Relaxed structures: In3AlO6

In In3AlO6, every Al atom was replaced by Sc or Ga. Each began in the structure of In3AlO6, and the atoms and the lattice relaxed within its symmetry.

In3ScO6 (R3), held on the lattice of In3AlO6, relaxed in PBE (VASP):
{"group": "R3", "cell": {"a": 5.392, "c": 14.264}, "sites": [["In", "3a", 0, 0, 0.3599], ["In", "3a", 0, 0, 0.6428], ["In", "3a", 0, 0, 0.859], ["O", "9b", 0.0046, 0.7105, 0.2481], ["O", "9b", 0.0132, 0.308, 0.7499], ["Sc", "3a", 0, 0, 0.1443]]}
